Relaxed structures: SrPdIn

Films of SrPdIn with (001) faces were cut to different thicknesses. Each has the bulk's composition, and bare surfaces. The in-plane lattice was held at the bulk's, and all atoms relaxed.

The (001) surface of SrPdIn (Pnma), 4.2 Å film, relaxed in r2SCAN:
6
Lattice="7.6126 0 0 0 4.5784 0 0 0 16.0251" pbc="T T F"
Sr 3.897 3.434 6.409
In 0.989 1.145 7.368
Pd 5.843 1.145 7.468
Pd 1.769 3.434 8.558
In 6.624 3.434 8.657
Sr 3.715 1.145 9.616

The (001) surface of SrPdIn (Pnma), 4.2 Å film, relaxed in PBEsol:
6
Lattice="7.5242 0 0 0 4.5306 0 0 0 16.0251" pbc="T T F"
Sr 3.892 3.398 6.424
In 0.956 1.133 7.356
Pd 5.739 1.133 7.496
Pd 1.786 3.398 8.529
In 6.569 3.398 8.669
Sr 3.633 1.133 9.602

The (001) surface of SrPdIn (Pnma), 8.5 Å film, relaxed in r2SCAN:
12
Lattice="7.6126 0 0 0 4.5784 0 0 0 20.2626" pbc="T T F"
Sr 3.708 3.434 6.354
Pd 5.92 1.145 7.216
In 1.059 1.145 7.371
In 6.505 3.434 8.514
Pd 1.681 3.434 8.947
Sr 3.965 1.145 9.53
Sr 0.159 1.145 10.732
Pd 5.488 3.434 11.316
In 2.698 3.434 11.749
In 4.866 1.145 12.892
Pd 2.113 1.145 13.046
Sr 7.514 3.434 13.908

The (001) surface of SrPdIn (Pnma), 8.5 Å film, relaxed in PBEsol:
12
Lattice="7.5242 0 0 0 4.5306 0 0 0 20.2626" pbc="T T F"
Sr 3.684 3.398 6.407
Pd 5.824 1.133 7.234
In 1.036 1.133 7.4
In 6.426 3.398 8.55
Pd 1.682 3.398 8.955
Sr 3.92 1.133 9.538
Sr 0.158 1.133 10.724
Pd 5.445 3.398 11.307
In 2.664 3.398 11.713
In 4.799 1.133 12.863
Pd 2.062 1.133 13.029
Sr 7.446 3.398 13.855

The (001) surface of SrPdIn (Pnma), 12.7 Å film, relaxed in r2SCAN:
18
Lattice="7.6126 0 0 0 4.5784 0 0 0 24.5001" pbc="T T F"
Sr 3.706 3.434 6.384
Pd 5.969 1.145 7.179
In 1.122 1.145 7.381
In 6.568 3.434 8.475
Pd 1.729 3.434 8.953
Sr 4.061 1.145 9.526
Sr 0.226 1.145 10.707
Pd 5.493 3.434 11.235
In 2.696 3.434 11.69
In 4.916 1.145 12.81
Pd 2.12 1.145 13.265
Sr 7.386 3.434 13.793
Sr 3.552 3.434 14.975
Pd 5.884 1.145 15.547
In 1.045 1.145 16.025
In 6.49 3.434 17.119
Pd 1.644 3.434 17.322
Sr 3.907 1.145 18.116

The (001) surface of SrPdIn (Pnma), 12.7 Å film, relaxed in PBEsol:
18
Lattice="7.5242 0 0 0 4.5306 0 0 0 24.5001" pbc="T T F"
Sr 3.692 3.398 6.457
Pd 5.877 1.133 7.223
In 1.099 1.133 7.434
In 6.49 3.398 8.534
Pd 1.73 3.398 8.979
Sr 4.007 1.133 9.556
Sr 0.223 1.133 10.726
Pd 5.439 3.398 11.239
In 2.664 3.398 11.69
In 4.86 1.133 12.81
Pd 2.086 1.133 13.262
Sr 7.301 3.398 13.774
Sr 3.517 3.398 14.944
Pd 5.795 1.133 15.521
In 1.034 1.133 15.966
In 6.425 3.398 17.066
Pd 1.647 3.398 17.277
Sr 3.833 1.133 18.043

The (001) surface of SrPdIn (Pnma), 16.9 Å film, relaxed in r2SCAN:
24
Lattice="7.6126 0 0 0 4.5784 0 0 0 28.7376" pbc="T T F"
Sr 3.714 3.434 6.348
Pd 5.957 1.145 7.145
In 1.107 1.145 7.371
In 6.541 3.434 8.455
Pd 1.707 3.434 8.933
Sr 4.031 1.145 9.483
Sr 0.201 1.145 10.705
Pd 5.469 3.434 11.184
In 2.674 3.434 11.667
In 4.867 1.145 12.78
Pd 2.08 1.145 13.264
Sr 7.327 3.434 13.783
Sr 3.521 3.434 14.954
Pd 5.887 1.145 15.473
In 1.061 1.145 15.957
In 6.48 3.434 17.07
Pd 1.663 3.434 17.553
Sr 4.008 1.145 18.032
Sr 0.224 1.145 19.255
Pd 5.514 3.434 19.805
In 2.735 3.434 20.282
In 4.914 1.145 21.367
Pd 2.15 1.145 21.592
Sr 7.52 3.434 22.39

The (001) surface of SrPdIn (Pnma), 16.9 Å film, relaxed in PBEsol:
24
Lattice="7.5242 0 0 0 4.5306 0 0 0 28.7376" pbc="T T F"
Sr 3.687 3.398 6.446
Pd 5.857 1.133 7.209
In 1.077 1.133 7.439
In 6.457 3.398 8.532
Pd 1.701 3.398 8.981
Sr 3.974 1.133 9.539
Sr 0.196 1.133 10.744
Pd 5.414 3.398 11.215
In 2.64 3.398 11.689
In 4.824 1.133 12.803
Pd 2.059 1.133 13.275
Sr 7.259 3.398 13.789
Sr 3.496 3.398 14.949
Pd 5.821 1.133 15.463
In 1.062 1.133 15.935
In 6.402 3.398 17.048
Pd 1.652 3.398 17.522
Sr 3.958 1.133 17.994
Sr 0.212 1.133 19.199
Pd 5.463 3.398 19.757
In 2.695 3.398 20.206
In 4.839 1.133 21.298
Pd 2.095 1.133 21.529
Sr 7.449 3.398 22.291
